Relaxed structures: Sn3Br2I4

In Sn3Br2I4, one Sn atom in 12 (next to 3 Br and 3 I) was replaced by Ag, In or Sb. All runs used one cell of 36 atoms, in which the atoms and the lattice relaxed.

Sn3Br2I4 (P-3m1), relaxed in rVV10:
{"group": "P-3m1", "cell": {"a": 4.485, "c": 20.234}, "sites": [["Br", "2c", 0, 0, 0.2447], ["I", "2d", "1/3", "2/3", 0.095], ["I", "2d", "1/3", "2/3", 0.5802], ["Sn", "1a", 0, 0, 0], ["Sn", "2d", "1/3", "2/3", 0.324]]}

Ag substituting for Sn (next to 3 Br and 3 I) in Sn3Br2I4 (P-3m1), 1 in 12, relaxed in rVV10:
{"group": "P3m1", "cell": {"a": 8.862, "c": 20.214}, "sites": [["Ag", "1a", 0, 0, 0.3277], ["Br", "1c", "2/3", "1/3", 0.2416], ["Br", "1c", "2/3", "1/3", 0.7554], ["Br", "3d", 0.1619, 0.3237, 0.2475], ["Br", "3d", 0.1665, 0.3329, 0.7557], ["I", "1a", 0, 0, 0.0983], ["I", "1a", 0, 0, 0.5766], ["I", "1b", "1/3", "2/3", 0.4196], ["I", "1b", "1/3", "2/3", 0.9055], ["I", "3d", 0.0001, 0.5001, 0.5772], ["I", "3d", 0.0004, 0.5002, 0.0978], ["I", "3d", 0.328, 0.164, 0.4163], ["I", "3d", 0.3335, 0.1667, 0.9056], ["Sn", "1b", "1/3", "2/3", 0.6735], ["Sn", "1c", "2/3", "1/3", 0.0027], ["Sn", "3d", 0.1665, 0.3329, 0.0021], ["Sn", "3d", 0.3331, 0.1665, 0.6736], ["Sn", "3d", 0.5003, 0.0005, 0.3239]]}

Ag substituting for Sn (next to 3 Br and 3 I) in Sn3Br2I4 (P-3m1), 1 in 12, relaxed in r2SCAN+rVV10:
{"group": "P3m1", "cell": {"a": 8.747, "c": 20.36}, "sites": [["Ag", "1a", 0, 0, 0.3283], ["Br", "1c", "2/3", "1/3", 0.2433], ["Br", "1c", "2/3", "1/3", 0.7529], ["Br", "3d", 0.164, 0.328, 0.2505], ["Br", "3d", 0.1651, 0.3303, 0.7531], ["I", "1a", 0, 0, 0.0957], ["I", "1a", 0, 0, 0.5788], ["I", "1b", "1/3", "2/3", 0.4158], ["I", "1b", "1/3", "2/3", 0.9082], ["I", "3d", 0.0012, 0.5006, 0.0954], ["I", "3d", 0.0021, 0.5011, 0.5795], ["I", "3d", 0.3295, 0.1648, 0.4138], ["I", "3d", 0.3342, 0.1671, 0.9084], ["Sn", "1b", "1/3", "2/3", 0.6735], ["Sn", "1c", "2/3", "1/3", 0.0026], ["Sn", "3d", 0.1665, 0.3329, 0.0022], ["Sn", "3d", 0.3327, 0.1664, 0.6734], ["Sn", "3d", 0.501, 0.0021, 0.3238]]}

In substituting for Sn (next to 3 Br and 3 I) in Sn3Br2I4 (P-3m1), 1 in 12, spin-polarized, relaxed in rVV10:
{"group": "P3m1", "cell": {"a": 8.958, "c": 20.2}, "sites": [["Br", "1c", "2/3", "1/3", 0.2432], ["Br", "1c", "2/3", "1/3", 0.7545], ["Br", "3d", 0.1588, 0.3176, 0.2462], ["Br", "3d", 0.1654, 0.3308, 0.7553], ["I", "1a", 0, 0, 0.0944], ["I", "1a", 0, 0, 0.5784], ["I", "1b", "1/3", "2/3", 0.4183], ["I", "1b", "1/3", "2/3", 0.9044], ["I", "3d", 0.0018, 0.5009, 0.0963], ["I", "3d", 0.0025, 0.5012, 0.5796], ["I", "3d", 0.335, 0.1675, 0.9054], ["I", "3d", 0.3412, 0.1706, 0.4195], ["In", "1a", 0, 0, 0.3301], ["Sn", "1b", "1/3", "2/3", 0.6763], ["Sn", "1c", "2/3", "1/3", 0.0018], ["Sn", "3d", 0.1668, 0.3337, 0.0001], ["Sn", "3d", 0.3327, 0.1664, 0.6751], ["Sn", "3d", 0.5, 0.0001, 0.322]]}

In substituting for Sn (next to 3 Br and 3 I) in Sn3Br2I4 (P-3m1), 1 in 12, spin-polarized, relaxed in r2SCAN+rVV10:
{"group": "P3m1", "cell": {"a": 8.848, "c": 20.326}, "sites": [["Br", "1c", "2/3", "1/3", 0.2456], ["Br", "1c", "2/3", "1/3", 0.7525], ["Br", "3d", 0.1558, 0.3116, 0.2488], ["Br", "3d", 0.1643, 0.3287, 0.753], ["I", "1a", 0, 0, 0.0916], ["I", "1a", 0, 0, 0.5811], ["I", "1b", "1/3", "2/3", 0.4156], ["I", "1b", "1/3", "2/3", 0.9065], ["I", "3d", 0.0019, 0.5009, 0.0941], ["I", "3d", 0.0039, 0.5019, 0.5822], ["I", "3d", 0.3351, 0.1675, 0.9082], ["I", "3d", 0.3416, 0.1708, 0.4162], ["In", "1a", 0, 0, 0.3285], ["Sn", "1b", "1/3", "2/3", 0.676], ["Sn", "1c", "2/3", "1/3", 0.002], ["Sn", "3d", 0.1671, 0.3341, 0.0002], ["Sn", "3d", 0.3324, 0.1662, 0.6752], ["Sn", "3d", 0.5005, 0.001, 0.3223]]}

Sb substituting for Sn (next to 3 Br and 3 I) in Sn3Br2I4 (P-3m1), 1 in 12, spin-polarized, relaxed in rVV10:
{"group": "P3m1", "cell": {"a": 9.037, "c": 19.995}, "sites": [["Br", "1c", "2/3", "1/3", 0.2431], ["Br", "1c", "2/3", "1/3", 0.7546], ["Br", "3d", 0.1594, 0.3187, 0.2483], ["Br", "3d", 0.1663, 0.3326, 0.7547], ["I", "1a", 0, 0, 0.0945], ["I", "1a", 0, 0, 0.5794], ["I", "1b", "1/3", "2/3", 0.4175], ["I", "1b", "1/3", "2/3", 0.9047], ["I", "3d", 0.0006, 0.5003, 0.5795], ["I", "3d", 0.0024, 0.5012, 0.0962], ["I", "3d", 0.3352, 0.1676, 0.9055], ["I", "3d", 0.3372, 0.1686, 0.4179], ["Sb", "1a", 0, 0, 0.3339], ["Sn", "1b", "1/3", "2/3", 0.6758], ["Sn", "1c", "2/3", "1/3", 0.0018], ["Sn", "3d", 0.0019, 0.5009, 0.3205], ["Sn", "3d", 0.1668, 0.3336, 0.0001], ["Sn", "3d", 0.3332, 0.1666, 0.6756]]}
